Relaxed structures: NiCu4

A uniaxial stress strained NiCu4 along [0001]. Positive strain is tensile. Indices refer to the conventional cell of the ordered crystal (R-3m). On the cubic axes of the simpler crystal in which Ni and Cu aren't told apart, [0001] is of the type <111>. The atoms and the rest of the lattice relaxed, so that the only stress is the imposed one.

NiCu4 (R-3m), -2.4% uniaxial strain along [0001], relaxed in PBEsol (Quantum ESPRESSO) (doubtful):
{"group": "R-3m", "cell": {"a": 2.511, "c": 29.987}, "sites": [["Cu", "6c", 0, 0, 0.1009], ["Cu", "6c", 0, 0, 0.2997], ["Ni", "3b", 0, 0, 0.5]]}

NiCu4 (R-3m), -1.2% uniaxial strain along [0001], relaxed in PBEsol (Quantum ESPRESSO) (doubtful):
{"group": "R-3m", "cell": {"a": 2.503, "c": 30.356}, "sites": [["Cu", "6c", 0, 0, 0.101], ["Cu", "6c", 0, 0, 0.2996], ["Ni", "3b", 0, 0, 0.5]]}

NiCu4 (R-3m), +1.2% uniaxial strain along [0001], relaxed in PBEsol (Quantum ESPRESSO) (doubtful):
{"group": "R-3m", "cell": {"a": 2.487, "c": 31.094}, "sites": [["Cu", "6c", 0, 0, 0.1011], ["Cu", "6c", 0, 0, 0.2996], ["Ni", "3b", 0, 0, 0.5]]}

NiCu4 (R-3m), +2.4% uniaxial strain along [0001], relaxed in PBEsol (Quantum ESPRESSO) (doubtful):
{"group": "R-3m", "cell": {"a": 2.483, "c": 31.462}, "sites": [["Cu", "6c", 0, 0, 0.1012], ["Cu", "6c", 0, 0, 0.2996], ["Ni", "3b", 0, 0, 0.5]]}

NiCu4 (R-3m), +2.4% uniaxial strain along [0001], other dimensions held, relaxed in PBEsol (Quantum ESPRESSO) (doubtful):
{"group": "R-3m", "cell": {"a": 2.496, "c": 31.462}, "sites": [["Cu", "6c", 0, 0, 0.1013], ["Cu", "6c", 0, 0, 0.2995], ["Ni", "3b", 0, 0, 0.5]]}
